Relaxed structures: Pt3Ni2Ge2Si3

Hydrostatic pressure was applied to Pt3Ni2Ge2Si3. The atoms and the lattice relaxed at each pressure.

Pt3Ni2Ge2Si3 (Cmmm), unstable to distortion according to a learned potential, relaxed in r2SCAN+rVV10 (VASP):
{"group": "Cmmm", "cell": {"a": 3.882, "b": 28.143, "c": 2.684}, "sites": [["Ge", "4j", 0, 0.2124, 0.5], ["Ni", "4i", 0, 0.312, 0], ["Pt", "2b", 0, 0.5, 0], ["Pt", "4i", 0, 0.0838, 0], ["Si", "2d", 0, 0, 0.5], ["Si", "4j", 0, 0.3801, 0.5]]}

Pt3Ni2Ge2Si3 (Cmmm), unstable to distortion according to a learned potential, relaxed in LDA (SIESTA):
{"group": "Cmmm", "cell": {"a": 3.917, "b": 27.093, "c": 2.683}, "sites": [["Ge", "4j", 0, 0.2122, 0.5], ["Ni", "4i", 0, 0.3103, 0], ["Pt", "2b", 0, 0.5, 0], ["Pt", "4i", 0, 0.0833, 0], ["Si", "2d", 0, 0, 0.5], ["Si", "4j", 0, 0.3804, 0.5]]}

Pt3Ni2Ge2Si3 (Cmmm), at 4 GPa, relaxed in PBE+D3(BJ) (GPAW):
{"group": "Cmmm", "cell": {"a": 3.93, "b": 26.821, "c": 2.683}, "sites": [["Ge", "4j", 0, 0.2121, 0.5], ["Ni", "4i", 0, 0.3085, 0], ["Pt", "2b", 0, 0.5, 0], ["Pt", "4i", 0, 0.0847, 0], ["Si", "2d", 0, 0, 0.5], ["Si", "4j", 0, 0.3799, 0.5]]}

Pt3Ni2Ge2Si3 (Cmmm), at 4 GPa, relaxed in LDA (SIESTA):
{"group": "Cmmm", "cell": {"a": 3.921, "b": 26.465, "c": 2.669}, "sites": [["Ge", "4j", 0, 0.2125, 0.5], ["Ni", "4i", 0, 0.3079, 0], ["Pt", "2b", 0, 0.5, 0], ["Pt", "4i", 0, 0.0842, 0], ["Si", "2d", 0, 0, 0.5], ["Si", "4j", 0, 0.3797, 0.5]]}

Pt3Ni2Ge2Si3 (Cmmm), at 8 GPa, relaxed in PBE+D3(BJ) (GPAW):
{"group": "Cmmm", "cell": {"a": 3.929, "b": 26.295, "c": 2.671}, "sites": [["Ge", "4j", 0, 0.2118, 0.5], ["Ni", "4i", 0, 0.3068, 0], ["Pt", "2b", 0, 0.5, 0], ["Pt", "4i", 0, 0.0855, 0], ["Si", "2d", 0, 0, 0.5], ["Si", "4j", 0, 0.3795, 0.5]]}

Pt3Ni2Ge2Si3 (Cmmm), at 8 GPa, relaxed in LDA (SIESTA):
{"group": "Cmmm", "cell": {"a": 3.92, "b": 25.986, "c": 2.657}, "sites": [["Ge", "4j", 0, 0.2124, 0.5], ["Ni", "4i", 0, 0.3063, 0], ["Pt", "2b", 0, 0.5, 0], ["Pt", "4i", 0, 0.0849, 0], ["Si", "2d", 0, 0, 0.5], ["Si", "4j", 0, 0.3793, 0.5]]}

Pt3Ni2Ge2Si3 (Cmmm), at 16 GPa, relaxed in PBE+D3(BJ) (GPAW):
{"group": "Cmmm", "cell": {"a": 3.933, "b": 25.321, "c": 2.653}, "sites": [["Ge", "4j", 0, 0.2108, 0.5], ["Ni", "4i", 0, 0.3043, 0], ["Pt", "2b", 0, 0.5, 0], ["Pt", "4i", 0, 0.0872, 0], ["Si", "2d", 0, 0, 0.5], ["Si", "4j", 0, 0.3795, 0.5]]}

Pt3Ni2Ge2Si3 (Cmmm), at 16 GPa, relaxed in r2SCAN+rVV10 (VASP):
{"group": "Cmmm", "cell": {"a": 3.86, "b": 26.254, "c": 2.637}, "sites": [["Ge", "4j", 0, 0.213, 0.5], ["Ni", "4i", 0, 0.3055, 0], ["Pt", "2b", 0, 0.5, 0], ["Pt", "4i", 0, 0.085, 0], ["Si", "2d", 0, 0, 0.5], ["Si", "4j", 0, 0.378, 0.5]]}

Pt3Ni2Ge2Si3 (Cmmm), at 16 GPa, relaxed in LDA (SIESTA):
{"group": "Cmmm", "cell": {"a": 3.919, "b": 25.125, "c": 2.642}, "sites": [["Ge", "4j", 0, 0.2114, 0.5], ["Ni", "4i", 0, 0.3043, 0], ["Pt", "2b", 0, 0.5, 0], ["Pt", "4i", 0, 0.0865, 0], ["Si", "2d", 0, 0, 0.5], ["Si", "4j", 0, 0.3794, 0.5]]}
